Relaxed structures: Li4CdN2

In Li4CdN2, every Li atom was replaced by Na, K or Ag. Each began in the structure of Li4CdN2, and the atoms and the lattice relaxed within its symmetry.

Li4CdN2 (R-3m), relaxed in LDA (our DFT code):
{"group": "R-3m", "cell": {"a": 3.527, "c": 20.085}, "sites": [["Cd", "3a", 0, 0, 0], ["Li", "6c", 0, 0, 0.1995], ["Li", "6c", 0, 0, 0.4252], ["N", "6c", 0, 0, 0.1011]]}

Na4CdN2 (R-3m), relaxed in PBEsol (VASP):
{"group": "R-3m", "cell": {"a": 4.385, "c": 21.773}, "sites": [["Cd", "3a", 0, 0, 0], ["N", "6c", 0, 0, 0.0944], ["Na", "6c", 0, 0, 0.2041], ["Na", "6c", 0, 0, 0.4109]]}

K4CdN2 (R-3m), relaxed in PBEsol (VASP):
{"group": "R-3m", "cell": {"a": 5.115, "c": 22.825}, "sites": [["Cd", "3a", 0, 0, 0], ["K", "6c", 0, 0, 0.2066], ["K", "6c", 0, 0, 0.4019], ["N", "6c", 0, 0, 0.0899]]}

Ag4CdN2 (R-3m), unstable to distortion according to a learned potential, relaxed in PBEsol (VASP):
{"group": "R-3m", "cell": {"a": 4.127, "c": 23.207}, "sites": [["Ag", "6c", 0, 0, 0.1939], ["Ag", "6c", 0, 0, 0.415], ["Cd", "3a", 0, 0, 0], ["N", "6c", 0, 0, 0.0903]]}

Ag4CdN2 (R-3m), unstable to distortion according to a learned potential, relaxed in LDA (our DFT code):
{"group": "R-3m", "cell": {"a": 4.064, "c": 22.948}, "sites": [["Ag", "6c", 0, 0, 0.1937], ["Ag", "6c", 0, 0, 0.4143], ["Cd", "3a", 0, 0, 0], ["N", "6c", 0, 0, 0.0897]]}
